Relaxed structures: YScNb2O8

In YScNb2O8, one O atom in 16 (site 4 of 4) was replaced by S, Cl or Se. All runs used one cell of 24 atoms, in which the atoms and the lattice relaxed.

YScNb2O8 (C2), relaxed in r2SCAN (VASP):
{"group": "C2", "cell": {"a": 6.947, "b": 10.77, "c": 5.026, "beta": 131.92}, "sites": [["Nb", "2a", 0, 0.8922, 0], ["Nb", "2b", 0, 0.1089, 0.5], ["O", "4c", 0.1586, 0.7852, 0.9059], ["O", "4c", 0.1752, 0.2092, 0.422], ["O", "4c", 0.2492, 0.47, 0.5415], ["O", "4c", 0.2493, 0.0346, 0.9675], ["Sc", "2b", 0, 0.6293, 0.5], ["Y", "2a", 0, 0.3713, 0]]}

YScNb2O8 (C2), relaxed in PBEsol (VASP):
{"group": "C2", "cell": {"a": 6.877, "b": 10.695, "c": 4.996, "beta": 131.61}, "sites": [["Nb", "2a", 0, 0.8943, 0], ["Nb", "2b", 0, 0.107, 0.5], ["O", "4c", 0.1572, 0.7844, 0.9041], ["O", "4c", 0.1745, 0.2099, 0.4208], ["O", "4c", 0.2487, 0.0336, 0.9718], ["O", "4c", 0.2496, 0.4708, 0.5369], ["Sc", "2b", 0, 0.6305, 0.5], ["Y", "2a", 0, 0.3707, 0]]}

S substituting for O (site 4 of 4) in YScNb2O8 (C2), 1 in 16, relaxed in r2SCAN (VASP):
24
Lattice="0.2717 -5.4165 3.6752 0.0372 5.5539 3.8822 -7.1005 0.1512 0.0924" pbc="T T T"
O -6.811 -0.046 1.849
Sc -5.138 1.388 1.8
Nb -1.787 1.31 1.96
O -3.596 -0.2 2.074
O -3.235 2.409 2.27
O -6.748 -3.068 2.381
O -1.942 -2.125 3.358
O -4.97 -4.968 3.527
S -5.741 3.046 3.635
O -1.455 0.601 3.678
O -1.576 -4.965 3.814
Y -6.898 -1.214 3.855
Nb -3.365 -1.051 3.877
Y -3.419 4.232 3.94
Nb -0.112 4.689 3.909
O -4.765 -2.257 4.143
O -5.144 0.368 4.058
O -1.386 3.387 4.321
O -0.108 -3.053 5.203
O -3.598 2.353 5.481
O -2.955 -0.271 5.553
Nb -5.234 1.463 5.66
Sc -1.594 1.596 5.684
O 0.076 -0.159 5.766

S substituting for O (site 4 of 4) in YScNb2O8 (C2), 1 in 16, relaxed in PBEsol (VASP):
24
Lattice="0.2704 -5.3631 3.6543 0.0452 5.5288 3.9032 -7.0025 0.1467 0.0828" pbc="T T T"
Sc -5.103 1.399 1.805
O -6.731 -0.062 1.859
O -3.51 -0.182 2.046
Nb -1.772 1.286 1.961
O -3.178 2.423 2.289
O -6.644 -3.053 2.364
O -1.901 -2.112 3.364
O -4.928 -4.931 3.522
O -1.46 0.59 3.691
S -5.675 3.018 3.652
O -1.545 -4.909 3.765
Y -6.783 -1.215 3.838
Nb -3.303 -0.999 3.873
Nb -0.096 4.707 3.926
O -5.051 0.39 3.984
Y -3.374 4.215 3.958
O -4.688 -2.22 4.146
O -1.354 3.379 4.35
O -0.049 -3.061 5.187
O -3.537 2.376 5.492
O -2.962 -0.211 5.567
Nb -5.151 1.444 5.63
O 0.116 -0.148 5.731
Sc -1.564 1.625 5.683

Cl substituting for O (site 4 of 4) in YScNb2O8 (C2), 1 in 16, spin-polarized, relaxed in r2SCAN (VASP):
24
Lattice="0.29 -5.4254 3.7463 0.0419 5.4872 3.8475 -7.1165 0.1582 0.0726" pbc="T T T"
Sc -5.056 1.227 1.8
O -6.887 0.116 1.862
O -3.617 -0.309 2.044
Nb -1.719 1.29 1.968
O -3.261 2.294 2.314
O -6.646 -2.987 2.367
O -1.945 -2.168 3.34
Cl -5.739 2.983 3.559
O -1.49 0.553 3.71
Y 0.194 -1.316 3.758
Nb -0.203 4.649 3.838
O -1.583 -4.943 3.882
Nb -3.376 -1.112 3.887
Y -3.376 4.116 3.878
O -5.101 0.348 4.035
O -4.751 -2.322 4.224
O -1.363 3.284 4.346
O -0.248 -2.842 5.351
O -3.615 2.275 5.432
O -2.947 -0.364 5.582
O 0.124 -0.11 5.74
Nb -5.201 1.343 5.747
Sc -1.566 1.534 5.683
O -4.885 0.429 7.424

Cl substituting for O (site 4 of 4) in YScNb2O8 (C2), 1 in 16, spin-polarized, relaxed in PBEsol (VASP):
24
Lattice="0.2369 -5.3897 3.7913 0.1368 5.4551 3.8918 -6.8834 0.0665 0.025" pbc="T T T"
Sc -4.943 1.312 1.751
O -6.602 -0.119 1.936
O -3.416 -0.282 2.026
Nb -1.61 1.15 2.001
O -6.444 -3.152 2.34
O -3.063 2.304 2.332
O -1.838 -2.178 3.359
Cl -5.542 2.928 3.607
O -4.913 -5.079 3.676
O -1.65 -4.879 3.812
O -1.51 0.469 3.826
Y -6.634 -1.335 3.867
Nb -3.222 -1.046 3.876
Y -3.25 4.082 3.897
O -4.927 0.321 3.968
Nb -0.13 4.772 3.97
O -4.54 -2.33 4.215
O -1.223 3.318 4.349
O -0.009 -3.132 5.257
O -3.429 2.288 5.458
O -3.103 -0.306 5.67
Nb -4.891 1.163 5.729
Sc -1.426 1.56 5.746
O 0.199 -0.247 5.827

Se substituting for O (site 4 of 4) in YScNb2O8 (C2), 1 in 16, relaxed in r2SCAN (VASP):
24
Lattice="0.3421 -5.4381 3.7078 -0.0199 5.545 3.8769 -7.2007 0.2334 0.0859" pbc="T T T"
Sc -5.098 1.367 1.739
O -6.92 0.14 1.843
Nb -1.834 1.319 1.977
O -3.642 -0.201 2.068
O -3.307 2.4 2.293
O -6.789 -2.983 2.443
O -1.956 -2.087 3.329
Se -5.928 3.032 3.585
O -1.471 0.643 3.7
O -1.532 -4.957 3.843
Y -6.981 -1.12 3.848
Nb -3.387 -1.052 3.9
Y -3.477 4.213 3.923
Nb -0.191 4.764 3.905
O -5.169 0.342 4.134
O -4.769 -2.281 4.154
O -1.435 3.441 4.375
O -0.247 -2.917 5.243
O -3.657 2.325 5.477
O -2.914 -0.316 5.573
Nb -5.328 1.509 5.682
Sc -1.613 1.616 5.695
O 0.083 -0.136 5.786
O -4.999 0.568 7.409

Se substituting for O (site 4 of 4) in YScNb2O8 (C2), 1 in 16, relaxed in PBEsol (VASP):
24
Lattice="0.3546 -5.3845 3.6827 -0.0251 5.5149 3.8871 -7.1251 0.2461 0.0761" pbc="T T T"
Sc -5.043 1.363 1.756
O -6.871 0.17 1.85
O -3.571 -0.188 2.032
Nb -1.822 1.294 1.974
O -3.273 2.401 2.311
O -6.7 -2.941 2.426
O -1.922 -2.067 3.317
Se -5.899 3.015 3.585
O -1.477 0.636 3.708
O -1.487 -4.899 3.786
Y -6.884 -1.097 3.819
Nb -3.336 -1.007 3.893
Y -3.448 4.187 3.928
Nb -0.185 4.78 3.913
O -5.082 0.384 4.038
O -4.716 -2.232 4.163
O -1.413 3.435 4.396
O -0.221 -2.882 5.228
O -3.611 2.337 5.473
O -2.902 -0.271 5.576
Nb -5.282 1.51 5.639
O 0.136 -0.127 5.737
Sc -1.602 1.645 5.682
O -4.96 0.587 7.409
